K2Sb2STeSe2 (P1)

This crystal was modelled from K2Sb2SSe3 (P1) by replacing 33.3% of the Se by Te in an ordered pattern.

How was it computed?
We optimised the atoms and lattice with plane-wave HSE06 in VASP. For comparison we relaxed it with r2SCAN (VASP) and the machine-learned potential PET-OMat-S.

Computing times, on virtual CPUs of a shared Intel Xeon server
Method | k-points | One run
HSE06 (VASP) | 3×3×2 | 7.9 min on 4 CPUs
r2SCAN (VASP) | 5×5×4 | 4.8 min on 2 CPUs
mBJ (VASP) | 5×5×4 | 4.7 min on 2 CPUs
mBEEF (VASP) | 5×5×4 | 5.1 min on 2 CPUs
PET-OMat-S | n/a | under 1 s on 1 CPU
One run is the wall time to compute the 8-atom cell from scratch, at fixed geometry with those k-points, plus any analysis of its bands, orbitals and charges, which differs between methods. Semilocal runs correct the energies, forces and stresses of HSE06 (VASP) for a coarse k-mesh, and a single run's time leaves them out.

Spin-orbit coupling is left out of the properties listed below, though the crystal holds Sb and Te. The formation energy's elemental references include the S8 molecule. The HSE06 k-mesh is coarse, which can put its gap about 0.05 eV off.

What does the calculation predict?
Band gap (eV): HSE06 gives 1.72, r2SCAN gives 1.28
Formation energy (eV/atom): HSE06 gives −0.721, r2SCAN gives −0.775, PET-OMat-S gives −0.674
Volume per atom (Å³): HSE06 gives 35.13, r2SCAN gives 34.46, PET-OMat-S gives 35.95
Bulk modulus (GPa): PET-OMat-S gives 13
Harmonic-mean electron mass (m_e): r2SCAN gives 0.325
Harmonic-mean hole mass (m_e): r2SCAN gives 0.95

In HSE06 the gap is indirect. PBEsol in the program VASP disagrees on the harmonic-mean electron mass, giving 0.181 m_e. The hybrid revM06 in the program VASP has no result, as it failed a test of convergence.

What is known of its stability?
At 0 K, PET-OMat-S finds no imaginary vibration in a supercell of 64 atoms.

Where are the atoms?
The crystal is triclinic (P1). Its primitive cell in extended XYZ format, in Å:
8
Lattice="6.5143 -0.0785 0.0633 -0.4924 6.9228 -0.0532 -2.3857 -2.9286 6.2352" pbc="T T T"
S 3.633 2.865 3.075
K 3.636 3.919 6.132
K 0.367 3.438 3.109
Te 0.735 -0.005 3.458
Se 3.268 0.446 0.355
Se 3.581 0.45 6.158
Sb 3.459 3.004 0.242
Sb 3.493 0.467 3.205